Relaxed structures: NaSi

In NaSi, every Na atom was replaced by Li, K or Rb. Each began in the structure of NaSi, and the atoms and the lattice relaxed within its symmetry.

NaSi (P3m1), relaxed in r2SCAN+D3(BJ) (VASP):
{"group": "P3m1", "cell": {"a": 3.826, "c": 8.004}, "sites": [["Na", "1a", 0, 0, 0.9974], ["Na", "1b", "1/3", "2/3", 0.3825], ["Si", "1a", 0, 0, 0.6271], ["Si", "1c", "2/3", "1/3", 0.7285]]}

NaSi (P3m1), relaxed in rev-vdW-DF2 (Quantum ESPRESSO):
{"group": "P3m1", "cell": {"a": 3.849, "c": 8.043}, "sites": [["Na", "1a", 0, 0, 0.0032], ["Na", "1b", "1/3", "2/3", 0.375], ["Si", "1a", 0, 0, 0.6261], ["Si", "1c", "2/3", "1/3", 0.7311]]}

NaSi (P3m1), relaxed in r2SCAN+D4 (VASP):
{"group": "P3m1", "cell": {"a": 3.84, "c": 8.026}, "sites": [["Na", "1a", 0, 0, 0.9987], ["Na", "1b", "1/3", "2/3", 0.3815], ["Si", "1a", 0, 0, 0.6274], ["Si", "1c", "2/3", "1/3", 0.7279]]}

NaSi (P3m1), relaxed in vdW-DF (SIESTA):
{"group": "P3m1", "cell": {"a": 3.91, "c": 8.134}, "sites": [["Na", "1a", 0, 0, 0.0018], ["Na", "1b", "1/3", "2/3", 0.376], ["Si", "1a", 0, 0, 0.6257], ["Si", "1c", "2/3", "1/3", 0.7318]]}

LiSi (P3m1), unstable to distortion according to a learned potential, relaxed in r2SCAN+D3(BJ) (VASP) (doubtful):
{"group": "P3m1", "cell": {"a": 3.765, "c": 5.504}, "sites": [["Li", "1a", 0, 0, 0.0455], ["Li", "1b", "1/3", "2/3", 0.3462], ["Si", "1a", 0, 0, 0.5811], ["Si", "1c", "2/3", "1/3", 0.7626]]}

LiSi (P3m1), unstable to distortion according to a learned potential, relaxed in rev-vdW-DF2 (Quantum ESPRESSO):
{"group": "P3m1", "cell": {"a": 3.795, "c": 5.639}, "sites": [["Li", "1a", 0, 0, 0.043], ["Li", "1b", "1/3", "2/3", 0.3487], ["Si", "1a", 0, 0, 0.5811], ["Si", "1c", "2/3", "1/3", 0.7626]]}

LiSi (P3m1), unstable to distortion according to a learned potential, relaxed in r2SCAN+D4 (VASP):
{"group": "P3m1", "cell": {"a": 3.777, "c": 5.656}, "sites": [["Li", "1a", 0, 0, 0.0405], ["Li", "1b", "1/3", "2/3", 0.3533], ["Si", "1a", 0, 0, 0.5832], ["Si", "1c", "2/3", "1/3", 0.7585]]}

LiSi (P3m1), unstable to distortion according to a learned potential, relaxed in vdW-DF (SIESTA):
{"group": "P3m1", "cell": {"a": 3.866, "c": 5.689}, "sites": [["Li", "1a", 0, 0, 0.0446], ["Li", "1b", "1/3", "2/3", 0.3509], ["Si", "1a", 0, 0, 0.5787], ["Si", "1c", "2/3", "1/3", 0.7612]]}

KSi (P3m1), relaxed in r2SCAN+D4 (VASP):
{"group": "P3m1", "cell": {"a": 3.962, "c": 9.986}, "sites": [["K", "1a", 0, 0, 0.9763], ["K", "1b", "1/3", "2/3", 0.4037], ["Si", "1a", 0, 0, 0.6421], ["Si", "1c", "2/3", "1/3", 0.7133]]}

KSi (P3m1), relaxed in vdW-DF (SIESTA):
{"group": "P3m1", "cell": {"a": 4.04, "c": 9.86}, "sites": [["K", "1a", 0, 0, 0.9858], ["K", "1b", "1/3", "2/3", 0.3931], ["Si", "1a", 0, 0, 0.6385], ["Si", "1c", "2/3", "1/3", 0.7181]]}

RbSi (P3m1), relaxed in r2SCAN+D4 (VASP):
{"group": "P3m1", "cell": {"a": 3.997, "c": 10.613}, "sites": [["Rb", "1a", 0, 0, 0.9724], ["Rb", "1b", "1/3", "2/3", 0.407], ["Si", "1a", 0, 0, 0.6457], ["Si", "1c", "2/3", "1/3", 0.7103]]}

RbSi (P3m1), relaxed in vdW-DF (SIESTA):
{"group": "P3m1", "cell": {"a": 4.093, "c": 10.416}, "sites": [["Rb", "1a", 0, 0, 0.9842], ["Rb", "1b", "1/3", "2/3", 0.3942], ["Si", "1a", 0, 0, 0.6417], ["Si", "1c", "2/3", "1/3", 0.7153]]}
